Crystal record: SrCaNCl (P63mc)

SrCaNCl was built from SrCaNI (P63mc) by replacing I by Cl.

r2SCAN: meta-GGA DFT (our DFT code), gave the structure
G0W0@HSE06: many-body GW (VASP), at the r2SCAN geometry
PBEsol: plane-wave DFT (our DFT code), relaxed for itself

Computing times, on virtual CPUs of a shared AMD EPYC server
Method | k-points | One run
r2SCAN (our DFT code) | 8×8×2 | 33 s on 1 CPU
PBEsol (our DFT code) | 8×8×2 | 22 s on 1 CPU
r2SCAN+D4 (our DFT code) | 8×8×2 | 16 s on 1 CPU
v2-sregTM (VASP) | 8×8×2 | not given
DD-PBE0 (VASP) | 4×4×1 | not given
HSE06 (VASP) | 4×4×1 | not given
G0W0@HSE06 (VASP) | 4×4×1 | not given
evGW0@r2SCAN (VASP) | 4×4×1 | not given
G0W0+BSE (VASP) | 9×9×2 | not given
One run is the wall time to compute the 8-atom cell from scratch, at fixed geometry with those k-points, plus any analysis of its bands, orbitals and charges, which differs between methods. One run of DD-PBE0 (VASP) leaves out the run for its permittivity. The time of a method with +BSE in its name includes its semilocal bands and screening, but not the run whose gap it borrows.

The G0W0@HSE06 gap is rough, as its basis and k-mesh aren't fully converged.

{"space_group": "P63mc (No. 186)", "abc_angstrom": [3.756, 3.756, 13.72], "angles": [90, 90, 120], "sites": [["N", "2a", 0, 0, 0.4101], ["Ca", "2b", 0.3333, 0.6667, 0.3227], ["Sr", "2b", 0.3333, 0.6667, 0.0102], ["Cl", "2b", 0.6667, 0.3333, 0.1733]]}

Sr has 3 Cl at 3.12 and 3 N at 2.57 Å; Ca has 3 Cl at 2.98 and 3 N at 2.48 Å.

At 0 K, r2SCAN finds no imaginary vibration at the zone centre.

Band gap (eV): r2SCAN gives 2.57, G0W0@HSE06 gives 3.92, PBEsol gives 2.13
Formation energy (eV/atom): r2SCAN gives −1.735, PBEsol gives −1.580
Volume per atom (Å³): r2SCAN gives 20.95, PBEsol gives 20.38
Mean static permittivity: r2SCAN gives 13.1, PBEsol gives 14.6
Bulk modulus (GPa): PBEsol gives 58
Harmonic-mean electron mass (m_e): r2SCAN gives 0.721, PBEsol gives 0.706

In r2SCAN the gap is direct; the valence edge is mainly N p; the conduction edge is mainly Sr d and Ca d. The self-consistent evGW0@r2SCAN in the program VASP gives a band gap of 3.78 eV. Excitons were added by the Bethe-Salpeter equation (G0W0+BSE, in VASP), on r2SCAN bands moved rigidly to the gap of G0W0@HSE06. In tests, such excitons' binding energies lay 10 to 90% above those of published calculations. The ions are held still. In a polar crystal their screening weakens the real binding, at times severalfold if it is well under 1 eV. The equation's k-mesh and limited bands can put its refractive index 5% off, or 10% near the absorption edge. Too narrow a borrowed gap puts the excitons too low by as much, and an index too high. In G0W0+BSE, the lowest direct exciton's binding energy is 0.67 eV, the lowest bright exciton's energy is 3.30 eV and the mean refractive index at 589 nm is 2.16. The binding energy counts from the smallest direct gap, and that exciton is dark or weak.